Relaxed structures: MnCo6Pt

A uniaxial stress strained MnCo6Pt along [110]. Positive strain is tensile. The atoms and the rest of the lattice relaxed, so that the only stress is the imposed one.

MnCo6Pt (P4/mmm), -2% uniaxial strain along [110], spin-polarized, relaxed in PBEsol (VASP) (doubtful):
{"group": "Cmmm", "cell": {"a": 4.891, "b": 4.988, "c": 7.127}, "sites": [["Co", "2b", 0, 0.5, 0], ["Co", "2c", 0, 0.5, 0.5], ["Co", "8m", 0.25, 0.25, 0.2604], ["Mn", "2d", 0, 0, 0.5], ["Pt", "2a", 0, 0, 0]]}

MnCo6Pt (P4/mmm), -1% uniaxial strain along [110], spin-polarized, relaxed in PBEsol (VASP) (doubtful):
{"group": "Cmmm", "cell": {"a": 4.941, "b": 4.989, "c": 7.091}, "sites": [["Co", "2b", 0, 0.5, 0], ["Co", "2c", 0, 0.5, 0.5], ["Co", "8m", 0.25, 0.25, 0.2605], ["Mn", "2d", 0, 0, 0.5], ["Pt", "2a", 0, 0, 0]]}

MnCo6Pt (P4/mmm), +1% uniaxial strain along [110], spin-polarized, relaxed in PBEsol (VASP) (doubtful):
{"group": "Cmmm", "cell": {"a": 4.993, "b": 5.041, "c": 7.018}, "sites": [["Co", "2b", 0, 0.5, 0], ["Co", "2c", 0, 0.5, 0.5], ["Co", "8m", 0.25, 0.25, 0.2606], ["Mn", "2d", 0, 0, 0.5], ["Pt", "2a", 0, 0, 0]]}

MnCo6Pt (P4/mmm), +2% uniaxial strain along [110], spin-polarized, relaxed in PBEsol (VASP) (doubtful):
{"group": "Cmmm", "cell": {"a": 4.996, "b": 5.09, "c": 6.981}, "sites": [["Co", "2b", 0, 0.5, 0], ["Co", "2c", 0, 0.5, 0.5], ["Co", "8m", 0.25, 0.25, 0.2606], ["Mn", "2d", 0, 0, 0.5], ["Pt", "2a", 0, 0, 0]]}

MnCo6Pt (P4/mmm), +2% uniaxial strain along [110], other dimensions held, spin-polarized, relaxed in PBEsol (VASP) (doubtful):
{"group": "Cmmm", "cell": {"a": 4.991, "b": 5.09, "c": 7.055}, "sites": [["Co", "2b", 0, 0.5, 0], ["Co", "2c", 0, 0.5, 0.5], ["Co", "8m", 0.25, 0.25, 0.2602], ["Mn", "2d", 0, 0, 0.5], ["Pt", "2a", 0, 0, 0]]}
